Relaxed structures: Cd4Hg4S5Te3

In Cd4Hg4S5Te3, one Te atom in 6 (site 1 of 3) was replaced by As, Sb or Bi. All runs used one cell of 32 atoms, in which the atoms and the lattice relaxed.

Cd4Hg4S5Te3 (Pm), relaxed in r2SCAN:
{"group": "Pm", "cell": {"a": 7.526, "b": 4.347, "c": 14.472, "beta": 99.98}, "sites": [["Cd", "1a", 0.2551, 0, 0.7637], ["Cd", "1b", 0.4723, 0.5, 0.9928], ["Cd", "1b", 0.7581, 0.5, 0.7689], ["Cd", "1b", 0.9957, 0.5, 0.4827], ["Hg", "1a", 0.0161, 0, 0.0003], ["Hg", "1a", 0.4939, 0, 0.4838], ["Hg", "1a", 0.7535, 0, 0.2591], ["Hg", "1b", 0.2526, 0.5, 0.246], ["S", "1a", 0.4318, 0, 0.3045], ["S", "1a", 0.9436, 0, 0.8182], ["S", "1b", 0.186, 0.5, 0.0625], ["S", "1b", 0.4362, 0.5, 0.8148], ["S", "1b", 0.9412, 0.5, 0.3065], ["Te", "1a", 0.1869, 0, 0.566], ["Te", "1a", 0.6854, 0, 0.0626], ["Te", "1b", 0.6916, 0.5, 0.5677]]}

Cd4Hg4S5Te3 (Pm), relaxed in PBEsol:
{"group": "Pm", "cell": {"a": 7.453, "b": 4.305, "c": 14.341, "beta": 99.97}, "sites": [["Cd", "1a", 0.2549, 0, 0.7638], ["Cd", "1b", 0.4724, 0.5, 0.9927], ["Cd", "1b", 0.7579, 0.5, 0.7687], ["Cd", "1b", 0.9956, 0.5, 0.4825], ["Hg", "1a", 0.0174, 0, 0.9999], ["Hg", "1a", 0.4938, 0, 0.4836], ["Hg", "1a", 0.7532, 0, 0.2591], ["Hg", "1b", 0.2524, 0.5, 0.2462], ["S", "1a", 0.4319, 0, 0.3047], ["S", "1a", 0.9433, 0, 0.8182], ["S", "1b", 0.186, 0.5, 0.0629], ["S", "1b", 0.436, 0.5, 0.8146], ["S", "1b", 0.9408, 0.5, 0.3063], ["Te", "1a", 0.1867, 0, 0.5662], ["Te", "1a", 0.6858, 0, 0.0625], ["Te", "1b", 0.6919, 0.5, 0.568]]}

Cd4Hg4S5Te3 (Pm), relaxed in HSE06:
{"group": "Pm", "cell": {"a": 7.533, "b": 4.36, "c": 14.418, "beta": 100.18}, "sites": [["Cd", "1a", 0.2537, 0, 0.7618], ["Cd", "1b", 0.4709, 0.5, 0.9932], ["Cd", "1b", 0.7557, 0.5, 0.7668], ["Cd", "1b", 0.9996, 0.5, 0.4839], ["Hg", "1a", 0.013, 0, 0.9997], ["Hg", "1a", 0.4982, 0, 0.4879], ["Hg", "1a", 0.753, 0, 0.2579], ["Hg", "1b", 0.2537, 0.5, 0.2465], ["S", "1a", 0.4322, 0, 0.3055], ["S", "1a", 0.9432, 0, 0.8189], ["S", "1b", 0.1841, 0.5, 0.0628], ["S", "1b", 0.435, 0.5, 0.815], ["S", "1b", 0.9407, 0.5, 0.306], ["Te", "1a", 0.1881, 0, 0.565], ["Te", "1a", 0.684, 0, 0.0621], ["Te", "1b", 0.695, 0.5, 0.567]]}

Cd4Hg4S5Te3 (Pm), relaxed in HSE03:
{"group": "Pm", "cell": {"a": 7.547, "b": 4.357, "c": 14.452, "beta": 100.06}, "sites": [["Cd", "1a", 0.2549, 0, 0.7624], ["Cd", "1b", 0.4722, 0.5, 0.9933], ["Cd", "1b", 0.7572, 0.5, 0.7675], ["Cd", "1b", 0.997, 0.5, 0.4834], ["Hg", "1a", 0.0149, 0, 0.9999], ["Hg", "1a", 0.4953, 0, 0.4865], ["Hg", "1a", 0.7526, 0, 0.2579], ["Hg", "1b", 0.2527, 0.5, 0.2465], ["S", "1a", 0.4319, 0, 0.3052], ["S", "1a", 0.9441, 0, 0.8188], ["S", "1b", 0.1854, 0.5, 0.0628], ["S", "1b", 0.436, 0.5, 0.8151], ["S", "1b", 0.9402, 0.5, 0.3061], ["Te", "1a", 0.187, 0, 0.5652], ["Te", "1a", 0.6854, 0, 0.0622], ["Te", "1b", 0.6931, 0.5, 0.5671]]}

As substituting for Te (site 1 of 3) in Cd4Hg4S5Te3 (Pm), 1 in 6, spin-polarized, relaxed in r2SCAN:
32
Lattice="-7.4532 4.3044 -0.0005 -7.4532 -4.3044 -0.0005 4.9697 0 14.2745" pbc="T T T"
Hg -14.766 0 -0.001
S -6.21 -2.136 0.885
Te -2.486 0 0.908
S -6.21 2.136 0.885
Te -9.972 0 0.964
Hg -6.138 -2.139 3.47
Hg -6.138 2.139 3.47
Hg -2.502 0 3.699
Hg -9.882 0 3.793
S -8.614 -2.171 4.403
S -12.425 0 4.37
S -4.985 0 4.42
S -8.614 2.171 4.403
Cd -1.161 -2.024 6.91
Hg 2.018 0 6.869
Cd -1.161 2.024 6.91
Hg -4.905 0 7.019
Te -3.72 -2.278 8.063
Te -7.483 0 8.066
Te -3.72 2.278 8.063
As -0.154 0 8.165
Cd 0.04 0 10.78
Cd -3.69 -2.144 10.94
Cd -7.428 0 10.892
Cd -3.69 2.144 10.94
S -6.203 -2.156 11.614
S -6.203 2.156 11.614
S -9.889 0 11.68
S -2.426 0 11.658
Cd 1.075 -2.153 14.142
Cd 1.075 2.153 14.142
Hg -2.42 0 14.241

As substituting for Te (site 1 of 3) in Cd4Hg4S5Te3 (Pm), 1 in 6, spin-polarized, relaxed in PBEsol:
32
Lattice="-7.3817 4.2611 -0.0025 -7.3817 -4.2611 -0.0025 4.9258 0 14.1542" pbc="T T T"
S -6.152 -2.118 0.885
Te -9.871 0 0.942
Te -2.464 0 0.898
S -6.152 2.118 0.885
Hg -6.085 -2.121 3.45
Hg -6.085 2.121 3.45
Hg -9.814 0 3.738
Hg -2.471 0 3.667
S -12.316 0 4.345
S -8.538 -2.142 4.353
S -4.933 0 4.381
S -8.538 2.142 4.353
Cd -1.136 -2.004 6.836
Hg 2.044 0 6.846
Cd -1.136 2.004 6.836
Hg -4.859 0 6.944
Te -3.666 -2.249 8
Te -7.412 0 7.998
Te -3.666 2.249 8
As -0.149 0 8.095
Cd 0.029 0 10.689
Cd -3.657 -2.121 10.846
Cd -7.359 0 10.797
Cd -3.657 2.121 10.846
S -6.146 -2.136 11.509
S -6.146 2.136 11.509
S -9.796 0 11.579
S -2.406 0 11.565
Cd 1.065 -2.131 14.017
Cd 1.065 2.131 14.017
Hg -9.695 0 14.143
Hg -2.369 0 14.123

Sb substituting for Te (site 1 of 3) in Cd4Hg4S5Te3 (Pm), 1 in 6, spin-polarized, relaxed in r2SCAN:
32
Lattice="-7.4764 4.3194 -0.0031 -7.4764 -4.3194 -0.0031 4.9902 0 14.377" pbc="T T T"
Hg -14.819 0 -0.005
S -6.227 -2.15 0.895
Te -9.99 0 0.933
Te -2.495 0 0.919
S -6.227 2.15 0.895
Hg -6.155 -2.134 3.493
Hg -6.155 2.134 3.493
Hg -9.932 0 3.737
Hg -2.521 0 3.72
S -12.462 0 4.347
S -8.656 -2.163 4.379
S -8.656 2.163 4.379
S -5.001 0 4.46
Cd -8.697 -2.169 6.874
Hg 2.128 0 6.865
Cd -8.697 2.169 6.874
Hg -4.897 0 7.076
Te -3.729 -2.28 8.138
Te -7.479 0 8.137
Te -3.729 2.28 8.138
Sb -0.181 0 8.241
Cd -3.691 -2.15 11.028
Cd -7.454 0 10.978
Cd 0.054 0 11.001
Cd -3.691 2.15 11.028
S -6.206 -2.144 11.731
S -6.206 2.144 11.731
S -9.916 0 11.771
S -2.442 0 11.781
Cd 1.084 -2.161 14.263
Cd 1.084 2.161 14.263
Hg -2.395 0 14.366

Sb substituting for Te (site 1 of 3) in Cd4Hg4S5Te3 (Pm), 1 in 6, spin-polarized, relaxed in PBEsol:
32
Lattice="-7.402 4.2747 -0.0051 -7.402 -4.2747 -0.0051 4.9444 0 14.2545" pbc="T T T"
S -6.167 -2.13 0.894
Te -9.889 0 0.916
Te -2.47 0 0.91
S -6.167 2.13 0.894
Hg -6.098 -2.114 3.468
Hg -6.098 2.114 3.468
Hg -9.859 0 3.693
Hg -2.487 0 3.688
S -8.573 -2.134 4.329
S -12.349 0 4.324
S -8.573 2.134 4.329
S -4.946 0 4.421
Cd -8.597 -2.142 6.8
Hg 2.131 0 6.835
Cd -8.597 2.142 6.8
Hg -4.845 0 6.998
Te -3.677 -2.256 8.071
Te -7.398 0 8.069
Te -3.677 2.256 8.071
Sb -0.192 0 8.174
Cd -3.654 -2.127 10.929
Cd -7.38 0 10.883
Cd 0.048 0 10.907
Cd -3.654 2.127 10.929
S -6.144 -2.124 11.624
S -6.144 2.124 11.624
S -9.818 0 11.669
S -2.419 0 11.685
Cd 1.075 -2.138 14.136
Cd 1.075 2.138 14.136
Hg -9.721 0 14.24
Hg -2.35 0 14.243

Sb substituting for Te (site 1 of 3) in Cd4Hg4S5Te3 (Pm), 1 in 6, spin-polarized, relaxed in HSE03:
32
Lattice="-7.4849 4.3249 -0.0054 -7.4849 -4.3249 -0.0054 5.0003 0 14.4019" pbc="T T T"
Hg -14.836 0 -0.008
S -6.232 -2.156 0.904
Te -9.987 0 0.917
Te -2.492 0 0.917
S -6.232 2.156 0.904
Hg -6.176 -2.141 3.508
Hg -6.176 2.141 3.508
Hg -9.972 0 3.708
Hg -2.514 0 3.71
S -8.678 -2.157 4.377
S -12.487 0 4.365
S -8.678 2.157 4.377
S -5 0 4.456
Cd -8.705 -2.166 6.878
Hg 2.174 0 6.912
Cd -8.705 2.166 6.878
Hg -4.927 0 7.073
Te -7.491 0 8.145
Te -3.728 -2.262 8.152
Sb -0.176 0 8.238
Te -3.728 2.262 8.152
Cd -3.689 -2.153 11.049
Cd -7.45 0 10.991
Cd 0.055 0 11
Cd -3.689 2.153 11.049
S -6.209 -2.15 11.752
S -9.917 0 11.798
S -2.438 0 11.813
S -6.209 2.15 11.752
Cd 1.093 -2.164 14.29
Cd 1.093 2.164 14.29
Hg -2.373 0 14.393

Bi substituting for Te (site 1 of 3) in Cd4Hg4S5Te3 (Pm), 1 in 6, spin-polarized, relaxed in r2SCAN:
32
Lattice="-7.4779 4.3226 -0.0099 -7.4779 -4.3226 -0.0099 5.0043 0 14.423" pbc="T T T"
Hg -14.819 0 -0.02
Hg -7.382 0 -0.005
S -6.22 -2.152 0.888
Te -9.987 0 0.928
Te -2.491 0 0.92
S -6.22 2.152 0.888
Hg -6.136 -2.13 3.487
Hg -6.136 2.13 3.487
Hg -9.957 0 3.731
Hg -2.516 0 3.728
S -12.474 0 4.346
S -8.652 -2.157 4.353
S -8.652 2.157 4.353
S -4.993 0 4.472
Cd -8.715 -2.093 6.84
Cd -8.715 2.093 6.84
Hg 2.042 0 6.884
Hg -4.841 0 7.102
Te -3.733 -2.311 8.15
Te -7.438 0 8.157
Te -3.733 2.311 8.15
Bi -0.317 0 8.328
Cd -3.656 -2.149 11.038
Cd -7.444 0 11
Cd -3.656 2.149 11.038
Cd 0.101 0 11.141
S -6.172 -2.131 11.769
S -9.899 0 11.799
S -2.423 0 11.83
S -6.172 2.131 11.769
Cd 1.11 -2.167 14.309
Cd 1.11 2.167 14.309

Bi substituting for Te (site 1 of 3) in Cd4Hg4S5Te3 (Pm), 1 in 6, spin-polarized, relaxed in PBEsol:
32
Lattice="-7.4129 4.2669 -0.0202 -7.4129 -4.2669 -0.0202 4.9808 0 14.3216" pbc="T T T"
Hg -14.683 0 -0.04
Hg -7.301 0 -0.005
S -6.161 -2.127 0.882
Te -9.896 0 0.908
Te -2.466 0 0.911
S -6.161 2.127 0.882
Hg -6.087 -2.109 3.46
Hg -6.087 2.109 3.46
Hg -9.899 0 3.687
Hg -2.484 0 3.699
S -8.577 -2.122 4.291
S -12.373 0 4.32
S -8.577 2.122 4.291
S -4.939 0 4.425
Cd -8.623 -2.055 6.75
Cd -8.623 2.055 6.75
Hg 2.055 0 6.865
Hg -4.791 0 7
Te -3.675 -2.279 8.089
Te -7.353 0 8.092
Te -3.675 2.279 8.089
Bi -0.327 0 8.273
Cd -7.369 0 10.916
Cd -3.607 -2.12 10.952
Cd -3.607 2.12 10.952
Cd 0.105 0 11.065
S -6.101 -2.104 11.665
S -9.799 0 11.7
S -2.389 0 11.749
S -6.101 2.104 11.665
Cd 1.121 -2.138 14.197
Cd 1.121 2.138 14.197

Bi substituting for Te (site 1 of 3) in Cd4Hg4S5Te3 (Pm), 1 in 6, spin-polarized, relaxed in HSE06:
32
Lattice="-7.474 4.3244 -0.0104 -7.474 -4.3244 -0.0104 5.0026 0 14.4417" pbc="T T T"
Hg -14.81 0 -0.019
Hg -7.355 0 0.001
S -6.216 -2.158 0.901
Te -9.968 0 0.91
Te -2.485 0 0.917
S -6.216 2.158 0.901
Hg -6.153 -2.141 3.507
Hg -6.153 2.141 3.507
Hg -9.989 0 3.694
Hg -2.506 0 3.714
S -8.667 -2.148 4.351
S -12.482 0 4.374
S -8.667 2.148 4.351
S -4.987 0 4.463
Cd -8.704 -2.089 6.838
Cd -8.704 2.089 6.838
Hg 2.119 0 6.947
Hg -4.871 0 7.082
Te -3.716 -2.277 8.168
Te -7.438 0 8.165
Te -3.716 2.277 8.168
Bi -0.301 0 8.308
Cd -7.432 0 11.015
Cd -3.656 -2.15 11.064
Cd 0.089 0 11.12
Cd -3.656 2.15 11.064
S -6.174 -2.138 11.788
S -9.889 0 11.825
S -6.174 2.138 11.788
S -2.422 0 11.863
Cd 1.11 -2.167 14.331
Cd 1.11 2.167 14.331

Bi substituting for Te (site 1 of 3) in Cd4Hg4S5Te3 (Pm), 1 in 6, spin-polarized, relaxed in HSE03:
32
Lattice="-7.4833 4.3302 -0.0092 -7.4833 -4.3302 -0.0092 5.0066 0 14.4596" pbc="T T T"
Hg -14.83 0 -0.018
Hg -7.363 0 0.002
S -6.225 -2.161 0.903
Te -9.982 0 0.912
Te -2.49 0 0.917
S -6.225 2.161 0.903
Hg -6.162 -2.145 3.512
Hg -6.162 2.145 3.512
Hg -10.001 0 3.7
Hg -2.511 0 3.718
S -8.68 -2.151 4.358
S -12.498 0 4.382
S -8.68 2.151 4.358
S -4.995 0 4.468
Cd -8.711 -2.098 6.847
Cd -8.711 2.098 6.847
Hg 2.143 0 6.958
Hg -4.883 0 7.089
Te -3.716 -2.273 8.18
Te -7.452 0 8.176
Te -3.716 2.273 8.18
Bi -0.285 0 8.317
Cd -7.447 0 11.032
Cd -3.667 -2.153 11.081
Cd 0.081 0 11.137
Cd -3.667 2.153 11.081
S -6.188 -2.141 11.804
S -9.907 0 11.841
S -6.188 2.141 11.804
S -2.432 0 11.878
Cd 1.108 -2.17 14.349
Cd 1.108 2.17 14.349
